Relaxed structures: GaAlAs2

In GaAlAs2, every Al atom was replaced by B or In. Each began in the structure of GaAlAs2, and the atoms and the lattice relaxed within its symmetry.

GaAlAs2 (P-4m2), relaxed in PBEsol (VASP):
{"group": "P-4m2", "cell": {"a": 4.016, "c": 11.32}, "sites": [["Al", "2g", 0, 0.5, 0.8746], ["As", "1a", 0, 0, 0], ["As", "1d", 0, 0, 0.5], ["As", "2f", 0.5, 0.5, 0.2505], ["Ga", "2g", 0, 0.5, 0.3755]]}

GaAlAs2 (P-4m2), relaxed in LDA (GPAW):
{"group": "P-4m2", "cell": {"a": 3.989, "c": 11.24}, "sites": [["Al", "2g", 0, 0.5, 0.8749], ["As", "1a", 0, 0, 0], ["As", "1d", 0, 0, 0.5], ["As", "2f", 0.5, 0.5, 0.2497], ["Ga", "2g", 0, 0.5, 0.3752]]}

GaBAs2 (P-4m2), relaxed in PBEsol (VASP):
{"group": "P-4m2", "cell": {"a": 3.656, "c": 10.663}, "sites": [["As", "1a", 0, 0, 0], ["As", "1d", 0, 0, 0.5], ["As", "2f", 0.5, 0.5, 0.2133], ["B", "2g", 0, 0.5, 0.8929], ["Ga", "2g", 0, 0.5, 0.3578]]}

GaInAs2 (P-4m2), relaxed in PBEsol (VASP):
{"group": "P-4m2", "cell": {"a": 4.152, "c": 11.801}, "sites": [["As", "1a", 0, 0, 0], ["As", "1d", 0, 0, 0.5], ["As", "2f", 0.5, 0.5, 0.2689], ["Ga", "2g", 0, 0.5, 0.3839], ["In", "2g", 0, 0.5, 0.8661]]}

GaInAs2 (P-4m2), relaxed in LDA (GPAW):
{"group": "P-4m2", "cell": {"a": 4.116, "c": 11.68}, "sites": [["As", "1a", 0, 0, 0], ["As", "1d", 0, 0, 0.5], ["As", "2f", 0.5, 0.5, 0.2674], ["Ga", "2g", 0, 0.5, 0.3833], ["In", "2g", 0, 0.5, 0.8667]]}
